Tetragonal MgY2ScP from first principles

This crystal was modelled from MgY2ScN (P4/mmm) by replacing N by P.

Method
r2SCAN: meta-GGA DFT (our DFT code), gave the structure
HSE06: hybrid DFT (our DFT code), relaxed for itself
PBEsol: plane-wave DFT (our DFT code), relaxed for itself
SevenNet-0: machine-learned potential, relaxed for itself

Computing times, on virtual CPUs of a shared AMD EPYC server
Method | k-points | One run
r2SCAN (our DFT code) | 8×8×8 | 45 s on 1 CPU
r2SCAN (VASP) | 8×8×8 | not given
PBEsol (our DFT code) | 8×8×8 | 30 s on 1 CPU
r2SCAN (our DFT code, second run) | 8×8×8 | 27 s on 1 CPU
SCAN+rVV10 (VASP) | 8×8×8 | not given
HSE06 (our DFT code) | 7×7×7 | 51 s on 4 CPUs
HISS (our DFT code) | 7×7×7 | 44 s on 4 CPUs
SevenNet-0 | n/a | under 1 s on 1 CPU
One run is the wall time to compute the 5-atom cell from scratch, at fixed geometry with those k-points, plus any analysis of its bands, orbitals and charges, which differs between methods.

A machine-learned potential finds that this structure, once disturbed, distorts and gains at least 22 meV per atom. The formation energy's elemental references include orthorhombic P. HSE06 tends to make a metal's bands too wide and its moments too large, so a GGA is often nearer to measurement. The density of states is a broadened average over interpolated bands, and can be 20% or more from the value at the Fermi level itself.

Structure
The crystal is tetragonal (P4/mmm). Its primitive cell in extended XYZ format, in Å:
5
Lattice="5.3471 0 0 0 5.3471 0 0 0 4.9437" pbc="T T T"
P 0 0 2.472
Mg 2.674 2.674 0
Sc 0 0 0
Y 0 2.674 2.472
Y 2.674 0 2.472

Properties
Property | Method and value
Formation energy (eV/atom) | r2SCAN gives −0.639, HSE06 gives −0.646, PBEsol gives −0.546, SevenNet-0 gives −0.575
Volume per atom (Å³) | r2SCAN gives 28.27, HSE06 gives 28.12, PBEsol gives 27.36, SevenNet-0 gives 28.08
Bulk modulus (GPa) | HSE06 gives 61, PBEsol gives 61, SevenNet-0 gives 56
Density of states at E_F (states/eV per atom) | r2SCAN gives 0.94, HSE06 gives 0.72, PBEsol gives 1.16
Shear modulus (GPa) | HSE06 gives 42, PBEsol gives 38, SevenNet-0 gives 23
Debye temperature from elasticity (K) | HSE06 gives 389, PBEsol gives 370, SevenNet-0 gives 287

It has no band gap in r2SCAN, and the states at the Fermi level are mainly Y d and Sc d. It has none in HSE06 or HISS either.

Stability
At 0 K, r2SCAN finds no imaginary vibration at the zone centre, though SevenNet-0 finds a vibration that is very soft or unstable.